Relaxed structures: CoNiSi4

In CoNiSi4, one Ni atom in 4 was replaced by Fe or Pt. All runs used one cell of 24 atoms, in which the atoms and the lattice relaxed.

Fe substituting for Ni in CoNiSi4 (P4/mmm), 1 in 4, relaxed in PBEsol:
{"group": "I4/mmm", "cell": {"a": 7.536, "c": 10.661}, "sites": [["Co", "8f", 0.25, 0.25, 0.25], ["Fe", "2a", 0, 0, 0], ["Ni", "2b", 0, 0, 0.5], ["Ni", "4c", 0, 0.5, 0], ["Si", "16n", 0, 0.2464, 0.1255], ["Si", "16n", 0, 0.2512, 0.3725]]}

Fe substituting for Ni in CoNiSi4 (P4/mmm), 1 in 4, relaxed in r2SCAN:
{"group": "I4/mmm", "cell": {"a": 7.538, "c": 10.668}, "sites": [["Co", "8f", 0.25, 0.25, 0.25], ["Fe", "2a", 0, 0, 0], ["Ni", "2b", 0, 0, 0.5], ["Ni", "4c", 0, 0.5, 0], ["Si", "16n", 0, 0.2463, 0.1256], ["Si", "16n", 0, 0.2512, 0.3724]]}

Pt substituting for Ni in CoNiSi4 (P4/mmm), 1 in 4, relaxed in PBEsol:
{"group": "I4/mmm", "cell": {"a": 7.593, "c": 10.829}, "sites": [["Co", "8f", 0.25, 0.25, 0.25], ["Ni", "2b", 0, 0, 0.5], ["Ni", "4c", 0, 0.5, 0], ["Pt", "2a", 0, 0, 0], ["Si", "16n", 0, 0.2488, 0.3735], ["Si", "16n", 0, 0.2598, 0.1324]]}
